Relaxed structures: Co

In pure Co, one Co atom in 27 was replaced by V, Cr or Nb. All runs used one cell of 27 atoms, in which the atoms and the lattice relaxed.

V substituting for Co in Co (Fm-3m), 1 in 27, spin-polarized, relaxed in PBE (Quantum ESPRESSO) (doubtful):
{"group": "Fm-3m", "cell": {"a": 10.581}, "sites": [["Co", "24e", 0, 0, 0.3327], ["Co", "32f", 0.1668, 0.1668, 0.3332], ["Co", "48h", 0, 0.1677, 0.1677], ["V", "4a", 0, 0, 0]]}

Cr substituting for Co in Co (Fm-3m), 1 in 27, spin-polarized, relaxed in PBE (Quantum ESPRESSO) (doubtful):
{"group": "Fm-3m", "cell": {"a": 10.571}, "sites": [["Co", "24e", 0, 0, 0.3333], ["Co", "32f", 0.1666, 0.1666, 0.3334], ["Co", "48h", 0, 0.1672, 0.1672], ["Cr", "4a", 0, 0, 0]]}

Nb substituting for Co in Co (Fm-3m), 1 in 27, spin-polarized, relaxed in PBE (Quantum ESPRESSO):
{"group": "Fm-3m", "cell": {"a": 10.644}, "sites": [["Co", "24e", 0, 0, 0.3319], ["Co", "32f", 0.167, 0.167, 0.333], ["Co", "48h", 0, 0.1704, 0.1704], ["Nb", "4a", 0, 0, 0]]}
